Relaxed structures: SnO2

In SnO2, a fraction x of the Sn atoms was replaced by Zr. Every composition used one cell of 12 atoms with 4 of these sites, and the atoms and the lattice relaxed.

ZrSn3O8 (R-3), unstable to distortion according to a learned potential, relaxed in PBEsol (VASP):
{"group": "R-3", "cell": {"a": 7.376, "c": 8.633}, "sites": [["O", "6c", 0, 0, 0.319], ["O", "18f", 0.0487, 0.7682, 0.1098], ["Sn", "9e", 0, 0.5, 0], ["Zr", "3a", 0, 0, 0]]}

ZrSn3O8 (R-3), unstable to distortion according to a learned potential, relaxed in r2SCAN+rVV10 (VASP):
{"group": "R-3", "cell": {"a": 7.352, "c": 8.63}, "sites": [["O", "6c", 0, 0, 0.3227], ["O", "18f", 0.047, 0.7667, 0.1108], ["Sn", "9e", 0, 0.5, 0], ["Zr", "3a", 0, 0, 0]]}

ZrSnO4 (P21/c), unstable to distortion according to a learned potential, relaxed in PBEsol (VASP):
{"group": "P2_1/c", "cell": {"a": 5.171, "b": 5.141, "c": 5.152, "beta": 92.53}, "sites": [["O", "4e", 0.1727, 0.1724, 0.6833], ["O", "4e", 0.3319, 0.6666, 0.6565], ["Sn", "2a", 0, 0, 0], ["Zr", "2d", 0.5, 0, 0.5]]}

ZrSnO4 (P21/c), unstable to distortion according to a learned potential, relaxed in PBE (GPAW):
{"group": "P2_1/c", "cell": {"a": 5.204, "b": 5.178, "c": 5.186, "beta": 92.32}, "sites": [["O", "4e", 0.1706, 0.1704, 0.68], ["O", "4e", 0.3332, 0.6653, 0.6563], ["Sn", "2a", 0, 0, 0], ["Zr", "2d", 0.5, 0, 0.5]]}

ZrSnO4 (P21/c), unstable to distortion according to a learned potential, relaxed in r2SCAN+rVV10 (VASP):
{"group": "P2_1/c", "cell": {"a": 5.163, "b": 5.139, "c": 5.15, "beta": 92.44}, "sites": [["O", "4e", 0.1692, 0.1711, 0.6817], ["O", "4e", 0.3326, 0.6645, 0.6544], ["Sn", "2a", 0, 0, 0], ["Zr", "2d", 0.5, 0, 0.5]]}

ZrSnO4 (P21/c), unstable to distortion according to a learned potential, relaxed in LDA (CP2K):
{"group": "P2_1/c", "cell": {"a": 5.123, "b": 5.085, "c": 5.106, "beta": 93.25}, "sites": [["O", "4e", 0.1759, 0.1764, 0.6907], ["O", "4e", 0.33, 0.6679, 0.6545], ["Sn", "2a", 0, 0, 0], ["Zr", "2d", 0.5, 0, 0.5]]}

Zr3SnO8 (R-3), unstable to distortion according to a learned potential, relaxed in PBEsol (VASP):
{"group": "R-3", "cell": {"a": 7.242, "c": 9.107}, "sites": [["O", "6c", 0, 0, 0.3344], ["O", "18f", 0.0549, 0.5988, 0.7769], ["Sn", "3a", 0, 0, 0], ["Zr", "9e", 0, 0.5, 0]]}

Zr3SnO8 (R-3), unstable to distortion according to a learned potential, relaxed in r2SCAN+rVV10 (VASP):
{"group": "R-3", "cell": {"a": 7.25, "c": 9.112}, "sites": [["O", "6c", 0, 0, 0.3364], ["O", "18f", 0.057, 0.6013, 0.7772], ["Sn", "3a", 0, 0, 0], ["Zr", "9e", 0, 0.5, 0]]}
